Relaxed structures: Ta2MoAlN2

In Ta2MoAlN2, one Al atom in 8 was replaced by Fe, Zn or Ga. All runs used one cell of 48 atoms, in which the atoms and the lattice relaxed.

Ta2MoAlN2 (P4/nmm), relaxed in r2SCAN:
{"group": "P4/nmm", "origin": 2, "cell": {"a": 3.069, "c": 15.517}, "sites": [["Al", "2c", 0.25, 0.25, 0.9521], ["Mo", "2c", 0.25, 0.25, 0.4514], ["N", "2c", 0.25, 0.25, 0.309], ["N", "2c", 0.25, 0.25, 0.811], ["Ta", "2c", 0.25, 0.25, 0.1594], ["Ta", "2c", 0.25, 0.25, 0.6684]]}

Ta2MoAlN2 (P4/nmm), relaxed in HSE06:
{"group": "P4/nmm", "origin": 2, "cell": {"a": 3.058, "c": 15.525}, "sites": [["Al", "2c", 0.25, 0.25, 0.9507], ["Mo", "2c", 0.25, 0.25, 0.452], ["N", "2c", 0.25, 0.25, 0.3103], ["N", "2c", 0.25, 0.25, 0.809], ["Ta", "2c", 0.25, 0.25, 0.1614], ["Ta", "2c", 0.25, 0.25, 0.6674]]}

Ta2MoAlN2 (P4/nmm), relaxed in HISS:
{"group": "P4/nmm", "origin": 2, "cell": {"a": 3.05, "c": 15.446}, "sites": [["Al", "2c", 0.25, 0.25, 0.951], ["Mo", "2c", 0.25, 0.25, 0.4517], ["N", "2c", 0.25, 0.25, 0.3094], ["N", "2c", 0.25, 0.25, 0.8098], ["Ta", "2c", 0.25, 0.25, 0.1608], ["Ta", "2c", 0.25, 0.25, 0.6675]]}

Fe substituting for Al in Ta2MoAlN2 (P4/nmm), 1 in 8, relaxed in r2SCAN:
48
Lattice="-0.0094 6.12 0.0049 -6.12 0.0094 0.0049 3.0431 3.0676 15.5427" pbc="T T T"
Al -3.103 4.632 0.59
Al -2.907 1.569 0.761
Al -0.04 4.435 0.761
Fe -0.331 1.86 0.885
Ta -4.615 6.144 2.346
Ta -4.553 3.04 2.437
Ta -1.511 6.082 2.437
Ta -1.576 3.104 2.644
N 0.016 1.513 2.804
N -3.058 1.503 2.904
N -3.097 4.625 2.934
N 0.025 4.587 2.904
N -4.593 3.058 4.783
N -1.531 3.06 4.809
N -4.601 6.13 4.815
N -1.529 6.121 4.783
Ta -3.074 1.511 5.133
Ta 0.014 1.515 5.117
Ta -3.088 4.617 5.134
Ta 0.018 4.603 5.133
Mo -4.587 3.062 6.997
Mo -1.529 3.057 6.984
Mo -4.594 6.123 7.02
Mo -1.533 6.116 6.997
Mo -3.059 4.588 8.521
Mo 0.002 4.584 8.505
Mo -3.064 7.647 8.51
Mo -0.003 7.642 8.493
Ta -1.51 3.038 10.357
Ta 1.521 3.037 10.378
Ta -1.518 6.128 10.383
Ta 1.517 6.122 10.39
N -3.062 4.591 10.73
N 0.006 4.585 10.715
N -3.066 7.643 10.72
N 0 7.639 10.697
N -1.505 3.034 12.518
N 1.512 3.03 12.596
N -1.511 6.137 12.601
N 1.509 6.13 12.668
Ta -3.039 4.568 12.979
Ta -0.052 4.54 13.055
Ta -3.02 7.7 13.06
Ta -0.044 7.683 13.187
Al 1.549 6.091 14.697
Al 1.681 3.152 14.9
Al -1.633 5.968 14.905
Al -1.769 3.298 15.069

Fe substituting for Al in Ta2MoAlN2 (P4/nmm), 1 in 8, relaxed in PBEsol:
48
Lattice="-0.0081 6.0949 0.008 -6.0949 0.0081 0.008 3.0232 3.0636 15.5155" pbc="T T T"
Al -3.064 4.586 0.606
Al -2.893 1.594 0.787
Al -0.071 4.415 0.787
Fe -0.342 1.865 0.927
Ta -4.6 6.123 2.363
Ta -4.54 3.036 2.485
Ta -1.513 6.063 2.485
Ta -1.576 3.098 2.71
N 0.015 1.508 2.823
N -3.056 1.494 2.922
N 0.029 4.579 2.922
N -3.097 4.62 2.955
N -4.578 3.052 4.801
N -1.532 3.055 4.849
N -4.585 6.108 4.83
N -1.529 6.1 4.801
Ta -3.067 1.51 5.124
Ta 0.01 1.513 5.097
Ta -3.081 4.604 5.131
Ta 0.013 4.59 5.124
Mo -1.525 3.048 6.98
Mo -4.573 3.052 6.989
Mo -4.579 6.101 7.012
Mo -1.529 6.095 6.989
Mo -3.049 4.572 8.505
Mo 0.001 4.569 8.488
Mo -3.054 7.617 8.496
Mo -0.004 7.613 8.477
Ta -1.505 3.027 10.335
Ta 1.512 3.025 10.358
Ta -1.51 6.106 10.366
Ta 1.508 6.101 10.377
N -3.049 4.572 10.684
N 0.003 4.566 10.674
N -3.052 7.615 10.682
N -0.002 7.612 10.657
N -1.495 3.018 12.484
N 1.498 3.013 12.549
N -1.498 6.12 12.557
N 1.495 6.114 12.612
Ta -3.024 4.546 12.897
Ta -0.052 4.528 12.994
Ta -3.013 7.67 13.002
Ta -0.04 7.65 13.152
Al 1.569 6.041 14.645
Al 1.666 3.172 14.86
Al -1.658 5.952 14.868
Al -1.757 3.28 15.034

Fe substituting for Al in Ta2MoAlN2 (P4/nmm), 1 in 8, relaxed in HSE06:
48
Lattice="-0.0105 6.1029 0.0042 -6.1029 0.0105 0.0042 3.0357 3.0566 15.4821" pbc="T T T"
Al -3.107 4.631 0.593
Al -2.889 1.561 0.772
Al -0.037 4.413 0.772
Fe -0.333 1.857 0.878
Ta -4.606 6.13 2.346
Ta -4.535 3.031 2.431
Ta -1.507 6.059 2.431
Ta -1.569 3.093 2.659
N 0.005 1.519 2.796
N -3.047 1.498 2.9
N -3.083 4.607 2.94
N 0.026 4.571 2.9
N -4.579 3.048 4.774
N -1.527 3.051 4.808
N -4.589 6.113 4.803
N -1.524 6.103 4.774
Ta -3.065 1.505 5.116
Ta 0.014 1.51 5.099
Ta -3.08 4.604 5.119
Ta 0.019 4.589 5.116
Mo -1.524 3.048 6.964
Mo -4.575 3.053 6.974
Mo -4.582 6.106 6.995
Mo -1.529 6.099 6.974
Mo -3.051 4.576 8.477
Mo 0.002 4.57 8.463
Mo -3.057 7.625 8.467
Mo -0.004 7.62 8.451
Ta -1.506 3.03 10.311
Ta 1.517 3.028 10.329
Ta -1.515 6.11 10.333
Ta 1.513 6.103 10.342
N 0 7.617 10.644
N -3.053 4.577 10.674
N 0.005 4.572 10.658
N -3.058 7.622 10.662
N -1.502 3.026 12.465
N 1.51 3.025 12.529
N -1.511 6.117 12.534
N 1.506 6.11 12.606
Ta -3.033 4.557 12.936
Ta -0.049 4.53 12.977
Ta -3.016 7.675 12.982
Ta -0.045 7.661 13.133
Al 1.533 6.083 14.634
Al 1.686 3.127 14.851
Al -1.614 5.941 14.855
Al -1.766 3.29 15.014

Fe substituting for Al in Ta2MoAlN2 (P4/nmm), 1 in 8, relaxed in HISS:
48
Lattice="-0.0104 6.0856 0.0019 -6.0856 0.0104 0.0019 3.0329 3.0424 15.41" pbc="T T T"
Al -3.111 4.631 0.595
Al -2.886 1.531 0.765
Fe -0.311 1.831 0.847
Al -0.011 4.406 0.765
Ta -4.522 3.014 2.408
Ta -1.494 6.042 2.408
Ta -4.59 6.11 2.352
Ta -1.559 3.079 2.613
N 0 1.52 2.795
N -3.026 1.497 2.875
N 0.023 4.546 2.875
N -3.064 4.584 2.914
N -4.562 3.036 4.734
N -1.516 6.082 4.734
N -1.52 3.039 4.762
N -4.573 6.093 4.754
Ta -3.05 1.5 5.092
Ta 0.014 1.506 5.08
Ta -3.065 4.585 5.092
Ta 0.02 4.57 5.092
Mo -4.56 3.042 6.935
Mo -1.517 3.037 6.927
Mo -1.523 6.08 6.935
Mo -4.567 6.087 6.951
Mo -3.042 4.561 8.435
Mo 0.004 4.556 8.426
Mo -3.046 7.602 8.428
Mo -0.003 7.598 8.415
Ta -1.503 3.023 10.264
Ta 1.515 3.021 10.279
Ta -1.512 6.09 10.281
Ta 1.511 6.084 10.287
N -3.044 4.564 10.632
N 0.006 4.559 10.623
N -3.05 7.599 10.624
N 0.001 7.594 10.612
N -1.501 3.021 12.419
N 1.511 3.02 12.478
N -1.511 6.095 12.48
N 1.504 6.091 12.547
Ta -0.039 4.519 12.921
Ta -3.03 4.55 12.896
Ta -3.01 7.644 12.922
Ta -0.041 7.636 13.069
Al 1.521 6.074 14.583
Al 1.691 3.095 14.784
Al -1.585 5.914 14.785
Al -1.753 3.273 14.93

Zn substituting for Al in Ta2MoAlN2 (P4/nmm), 1 in 8, relaxed in r2SCAN:
{"group": "I4mm", "cell": {"a": 6.124, "c": 31.224}, "sites": [["Al", "2a", 0, 0, 0.775], ["Al", "4b", 0, 0.5, 0.2751], ["Al", "8c", 0.2495, 0.2495, 0.2263], ["Mo", "2a", 0, 0, 0.0241], ["Mo", "2a", 0, 0, 0.5242], ["Mo", "4b", 0, 0.5, 0.0241], ["Mo", "8c", 0.2497, 0.2497, 0.9758], ["N", "2a", 0, 0, 0.095], ["N", "2a", 0, 0, 0.3479], ["N", "2a", 0, 0, 0.5951], ["N", "2a", 0, 0, 0.843], ["N", "4b", 0, 0.5, 0.095], ["N", "4b", 0, 0.5, 0.3451], ["N", "8c", 0.2493, 0.2493, 0.9049], ["N", "8c", 0.2497, 0.2497, 0.6547], ["Ta", "2a", 0, 0, 0.1692], ["Ta", "2a", 0, 0, 0.4168], ["Ta", "2a", 0, 0, 0.6696], ["Ta", "2a", 0, 0, 0.9157], ["Ta", "4b", 0, 0.5, 0.1702], ["Ta", "4b", 0, 0.5, 0.416], ["Ta", "8c", 0.245, 0.245, 0.3303], ["Ta", "8c", 0.2499, 0.2499, 0.5838], ["Zn", "2a", 0, 0, 0.2701]]}

Zn substituting for Al in Ta2MoAlN2 (P4/nmm), 1 in 8, relaxed in PBEsol:
{"group": "I4mm", "cell": {"a": 6.1, "c": 31.166}, "sites": [["Al", "2a", 0, 0, 0.7753], ["Al", "4b", 0, 0.5, 0.2757], ["Al", "8c", 0.2484, 0.2484, 0.2256], ["Mo", "2a", 0, 0, 0.0241], ["Mo", "2a", 0, 0, 0.5241], ["Mo", "4b", 0, 0.5, 0.0241], ["Mo", "8c", 0.2496, 0.2496, 0.9759], ["N", "2a", 0, 0, 0.0942], ["N", "2a", 0, 0, 0.3484], ["N", "2a", 0, 0, 0.5944], ["N", "2a", 0, 0, 0.8443], ["N", "4b", 0, 0.5, 0.0943], ["N", "4b", 0, 0.5, 0.3458], ["N", "8c", 0.2496, 0.2496, 0.6539], ["N", "8c", 0.2496, 0.2496, 0.9056], ["Ta", "2a", 0, 0, 0.1677], ["Ta", "2a", 0, 0, 0.417], ["Ta", "2a", 0, 0, 0.6683], ["Ta", "2a", 0, 0, 0.9158], ["Ta", "4b", 0, 0.5, 0.1685], ["Ta", "4b", 0, 0.5, 0.4161], ["Ta", "8c", 0.2458, 0.2458, 0.3318], ["Ta", "8c", 0.2498, 0.2498, 0.5837], ["Zn", "2a", 0, 0, 0.2714]]}

Zn substituting for Al in Ta2MoAlN2 (P4/nmm), 1 in 8, relaxed in HSE06:
{"group": "I4mm", "cell": {"a": 6.107, "c": 31.18}, "sites": [["Al", "2a", 0, 0, 0.7758], ["Al", "4b", 0, 0.5, 0.2757], ["Al", "8c", 0.2489, 0.2489, 0.7258], ["Mo", "2a", 0, 0, 0.0237], ["Mo", "2a", 0, 0, 0.524], ["Mo", "4b", 0, 0.5, 0.0238], ["Mo", "8c", 0.2497, 0.2497, 0.9761], ["N", "2a", 0, 0, 0.0943], ["N", "2a", 0, 0, 0.3486], ["N", "2a", 0, 0, 0.5946], ["N", "2a", 0, 0, 0.8436], ["N", "4b", 0, 0.5, 0.0944], ["N", "4b", 0, 0.5, 0.3458], ["N", "8c", 0.2494, 0.2494, 0.9055], ["N", "8c", 0.2499, 0.2499, 0.154], ["Ta", "2a", 0, 0, 0.1687], ["Ta", "2a", 0, 0, 0.4172], ["Ta", "2a", 0, 0, 0.6682], ["Ta", "2a", 0, 0, 0.9161], ["Ta", "4b", 0, 0.5, 0.1695], ["Ta", "4b", 0, 0.5, 0.4164], ["Ta", "8c", 0.2447, 0.2447, 0.3311], ["Ta", "8c", 0.2497, 0.2497, 0.0834], ["Zn", "2a", 0, 0, 0.2705]]}

Zn substituting for Al in Ta2MoAlN2 (P4/nmm), 1 in 8, relaxed in HISS:
{"group": "I4mm", "cell": {"a": 6.09, "c": 31.03}, "sites": [["Al", "2a", 0, 0, 0.7756], ["Al", "4b", 0, 0.5, 0.2756], ["Al", "8c", 0.2494, 0.2494, 0.7259], ["Mo", "2a", 0, 0, 0.0239], ["Mo", "2a", 0, 0, 0.5241], ["Mo", "4b", 0, 0.5, 0.024], ["Mo", "8c", 0.2497, 0.2497, 0.976], ["N", "2a", 0, 0, 0.0948], ["N", "2a", 0, 0, 0.3486], ["N", "2a", 0, 0, 0.595], ["N", "2a", 0, 0, 0.8432], ["N", "4b", 0, 0.5, 0.0949], ["N", "4b", 0, 0.5, 0.3454], ["N", "8c", 0.2493, 0.2493, 0.905], ["N", "8c", 0.2498, 0.2498, 0.6543], ["Ta", "2a", 0, 0, 0.1688], ["Ta", "2a", 0, 0, 0.4173], ["Ta", "2a", 0, 0, 0.6687], ["Ta", "2a", 0, 0, 0.9161], ["Ta", "4b", 0, 0.5, 0.1696], ["Ta", "4b", 0, 0.5, 0.4163], ["Ta", "8c", 0.2444, 0.2444, 0.3308], ["Ta", "8c", 0.2499, 0.2499, 0.0834], ["Zn", "2a", 0, 0, 0.2704]]}

Ga substituting for Al in Ta2MoAlN2 (P4/nmm), 1 in 8, relaxed in r2SCAN:
{"group": "I4mm", "cell": {"a": 6.135, "c": 31.141}, "sites": [["Al", "2a", 0, 0, 0.7768], ["Al", "4b", 0, 0.5, 0.2745], ["Al", "8c", 0.2417, 0.2417, 0.7257], ["Ga", "2a", 0, 0, 0.2686], ["Mo", "2a", 0, 0, 0.0241], ["Mo", "2a", 0, 0, 0.5246], ["Mo", "4b", 0, 0.5, 0.0243], ["Mo", "8c", 0.2496, 0.2496, 0.9758], ["N", "2a", 0, 0, 0.0953], ["N", "2a", 0, 0, 0.3483], ["N", "2a", 0, 0, 0.5953], ["N", "2a", 0, 0, 0.8426], ["N", "4b", 0, 0.5, 0.0954], ["N", "4b", 0, 0.5, 0.345], ["N", "8c", 0.2483, 0.2483, 0.155], ["N", "8c", 0.2492, 0.2492, 0.9048], ["Ta", "2a", 0, 0, 0.1712], ["Ta", "2a", 0, 0, 0.417], ["Ta", "2a", 0, 0, 0.6675], ["Ta", "2a", 0, 0, 0.9156], ["Ta", "4b", 0, 0.5, 0.1703], ["Ta", "4b", 0, 0.5, 0.416], ["Ta", "8c", 0.2437, 0.2437, 0.3302], ["Ta", "8c", 0.2485, 0.2485, 0.084]]}

Ga substituting for Al in Ta2MoAlN2 (P4/nmm), 1 in 8, relaxed in PBEsol:
{"group": "I4mm", "cell": {"a": 6.11, "c": 31.124}, "sites": [["Al", "2a", 0, 0, 0.7776], ["Al", "4b", 0, 0.5, 0.2753], ["Al", "8c", 0.2416, 0.2416, 0.7248], ["Ga", "2a", 0, 0, 0.2697], ["Mo", "2a", 0, 0, 0.0242], ["Mo", "2a", 0, 0, 0.5245], ["Mo", "4b", 0, 0.5, 0.0244], ["Mo", "8c", 0.2495, 0.2495, 0.9758], ["N", "2a", 0, 0, 0.0947], ["N", "2a", 0, 0, 0.3488], ["N", "2a", 0, 0, 0.5943], ["N", "2a", 0, 0, 0.8439], ["N", "4b", 0, 0.5, 0.0946], ["N", "4b", 0, 0.5, 0.3459], ["N", "8c", 0.2481, 0.2481, 0.1541], ["N", "8c", 0.2496, 0.2496, 0.9056], ["Ta", "2a", 0, 0, 0.1697], ["Ta", "2a", 0, 0, 0.4173], ["Ta", "2a", 0, 0, 0.6655], ["Ta", "2a", 0, 0, 0.9157], ["Ta", "4b", 0, 0.5, 0.1685], ["Ta", "4b", 0, 0.5, 0.4162], ["Ta", "8c", 0.2444, 0.2444, 0.332], ["Ta", "8c", 0.2485, 0.2485, 0.0839]]}

Ga substituting for Al in Ta2MoAlN2 (P4/nmm), 1 in 8, relaxed in HSE06:
{"group": "I4mm", "cell": {"a": 6.114, "c": 31.159}, "sites": [["Al", "2a", 0, 0, 0.7778], ["Al", "4b", 0, 0.5, 0.2753], ["Al", "8c", 0.2404, 0.2404, 0.7249], ["Ga", "2a", 0, 0, 0.2693], ["Mo", "2a", 0, 0, 0.0238], ["Mo", "2a", 0, 0, 0.5244], ["Mo", "4b", 0, 0.5, 0.0241], ["Mo", "8c", 0.2496, 0.2496, 0.9761], ["N", "2a", 0, 0, 0.0946], ["N", "2a", 0, 0, 0.3493], ["N", "2a", 0, 0, 0.5946], ["N", "2a", 0, 0, 0.8434], ["N", "4b", 0, 0.5, 0.0947], ["N", "4b", 0, 0.5, 0.346], ["N", "8c", 0.2479, 0.2479, 0.154], ["N", "8c", 0.2493, 0.2493, 0.9054], ["Ta", "2a", 0, 0, 0.1705], ["Ta", "2a", 0, 0, 0.4176], ["Ta", "2a", 0, 0, 0.6658], ["Ta", "2a", 0, 0, 0.9161], ["Ta", "4b", 0, 0.5, 0.1693], ["Ta", "4b", 0, 0.5, 0.4165], ["Ta", "8c", 0.2437, 0.2437, 0.3314], ["Ta", "8c", 0.248, 0.248, 0.0835]]}

Ga substituting for Al in Ta2MoAlN2 (P4/nmm), 1 in 8, relaxed in HISS:
{"group": "I4mm", "cell": {"a": 6.097, "c": 30.995}, "sites": [["Al", "2a", 0, 0, 0.7775], ["Al", "4b", 0, 0.5, 0.2751], ["Al", "8c", 0.241, 0.241, 0.7251], ["Ga", "2a", 0, 0, 0.2691], ["Mo", "2a", 0, 0, 0.024], ["Mo", "2a", 0, 0, 0.5245], ["Mo", "4b", 0, 0.5, 0.0242], ["Mo", "8c", 0.2496, 0.2496, 0.9759], ["N", "2a", 0, 0, 0.0952], ["N", "2a", 0, 0, 0.349], ["N", "2a", 0, 0, 0.5951], ["N", "2a", 0, 0, 0.8429], ["N", "4b", 0, 0.5, 0.0952], ["N", "4b", 0, 0.5, 0.3456], ["N", "8c", 0.2482, 0.2482, 0.1544], ["N", "8c", 0.2491, 0.2491, 0.9049], ["Ta", "2a", 0, 0, 0.1706], ["Ta", "2a", 0, 0, 0.4175], ["Ta", "2a", 0, 0, 0.6665], ["Ta", "2a", 0, 0, 0.9161], ["Ta", "4b", 0, 0.5, 0.1697], ["Ta", "4b", 0, 0.5, 0.4164], ["Ta", "8c", 0.2435, 0.2435, 0.331], ["Ta", "8c", 0.2482, 0.2482, 0.0836]]}
